Fe5B2 (Cmmm)

The starting structure is a calculated one from the Alexandria database (agm002199444).

PBEsol: plane-wave DFT (VASP), gave the structure
HSE06: hybrid DFT (our DFT code), at the PBEsol geometry
SevenNet-0: machine-learned potential, relaxed for itself

Computing times, on virtual CPUs of a shared AMD EPYC server
Method | k-points | One run
PBEsol (VASP) | 12×12×12 | not given
r2SCAN (our DFT code) | 12×12×12 | 74 s on 2 CPUs
mBEEF (VASP) | 12×12×12 | not given
HSE06 (our DFT code) | 10×10×10 | 59 s on 16 CPUs
SevenNet-0 | n/a | under 1 s on 1 CPU
PBEsol+DMFT (w2dynamics) | 12×12×12 | not given
One run is the wall time to compute the 7-atom cell from scratch, at fixed geometry with those k-points, plus any analysis of its bands, orbitals and charges, which differs between methods. DMFT's k-points and times are for primitive cells, which can have fewer atoms, and one run covers its bands and all the iterations of its loop.

The anisotropy is the energy with the spins across an axis, as a mean over such directions, less that with them along it. Here that axis is the orthorhombic axis of 16.00 Å. It is the spin-orbit part alone, with no dipolar or shape energy, for a perfectly ordered crystal at 0 K, from the magnetic force theorem on a finer k-mesh than the one listed (in the first method, 23×22×22). In tests on 17 metals, PBEsol gave the measured sign for 16, but came within a factor of two for only 10. HSE06 tends to make a metal's bands too wide and its moments too large, so a GGA is often nearer to measurement. Bulk Fe5B2 was computed with parallel spins. At its relaxed geometry under PBEsol, the lower of two antiparallel starts ends within 15 meV per magnetic atom, so the true order is left open.

The crystal is orthorhombic (Cmmm). Its primitive cell in POSCAR format:
Fe5B2
1.0
0 0 -2.808
-2.8838 0 0
-1.4419 7.9985 0
B Fe
2 5
Direct
0.5 0.7181 0.5638
0.5 0.2819 0.4362
0 0 0
0 0.821 0.358
0 0.179 0.642
0.5 0.5839 0.8321
0.5 0.4161 0.1679

Formation energy (eV/atom): PBEsol gives −0.238, SevenNet-0 gives −0.231
Spin moment per atom (μB): PBEsol gives 1.44, HSE06 gives 1.84
Volume per atom (Å³): PBEsol gives 9.25, SevenNet-0 gives 9.79
Magnetocrystalline anisotropy (positive for an easy axis), in meV/atom: PBEsol gives −0.075

It has no band gap in PBEsol, and the states at the Fermi level are mainly Fe d. It has none in HSE06 either. Dynamical mean-field theory (PBEsol+DMFT in w2dynamics; U = 6.6 eV and J = 0.82 eV on Fe d) describes the paramagnet at 600 K. Such results depend on U and J. The paramagnet is a bad metal, in which d electrons of Fe scatter too strongly to form quasiparticles, so it has no mass enhancement. It has unscreened d moments of up to 1.8 μB.

At 0 K, PBEsol in our DFT code finds no imaginary vibration at the zone centre.